Relaxed structures: GeSi2O6

In GeSi2O6, every Ge atom was replaced by C, Ti, Sn or Hf. Each began in the structure of GeSi2O6, and the atoms and the lattice relaxed within its symmetry.

CSi2O6 (C2), relaxed in PBE (VASP):
{"group": "C2", "cell": {"a": 7.672, "b": 4.881, "c": 5.142, "beta": 91.04}, "sites": [["C", "2a", 0, 0.5191, 0], ["O", "4c", 0.0422, 0.3539, 0.7886], ["O", "4c", 0.1411, 0.6873, 0.0663], ["O", "4c", 0.1881, 0.9605, 0.5191], ["Si", "4c", 0.2298, 0.2387, 0.6795]]}

TiSi2O6 (C2), relaxed in PBE (VASP):
{"group": "C2", "cell": {"a": 9.48, "b": 5.058, "c": 5.774, "beta": 91.17}, "sites": [["O", "4c", 0.1032, 0.6746, 0.1975], ["O", "4c", 0.1208, 0.2685, 0.8339], ["O", "4c", 0.2213, 0.059, 0.4463], ["Si", "4c", 0.2455, 0.7635, 0.341], ["Ti", "2a", 0, 0.4689, 0]]}

HfSi2O6 (C2), held on the lattice of GeSi2O6, relaxed in PBE (VASP):
{"group": "C2", "cell": {"a": 8.807, "b": 5.005, "c": 5.576, "beta": 90.68}, "sites": [["Hf", "2a", 0, 0.5498, 0], ["O", "4c", 0.0567, 0.3176, 0.7376], ["O", "4c", 0.16, 0.7752, 0.1284], ["O", "4c", 0.2207, 0.907, 0.5787], ["Si", "4c", 0.2224, 0.2254, 0.6483]]}

HfSi2O6 (C2), held on the lattice of GeSi2O6, relaxed in r2SCAN (VASP):
{"group": "C2", "cell": {"a": 8.646, "b": 4.896, "c": 5.489, "beta": 90.5}, "sites": [["Hf", "2a", 0, 0.5572, 0], ["O", "4c", 0.0515, 0.3178, 0.734], ["O", "4c", 0.1641, 0.7838, 0.1265], ["O", "4c", 0.2197, 0.8976, 0.5846], ["Si", "4c", 0.2195, 0.2222, 0.6482]]}
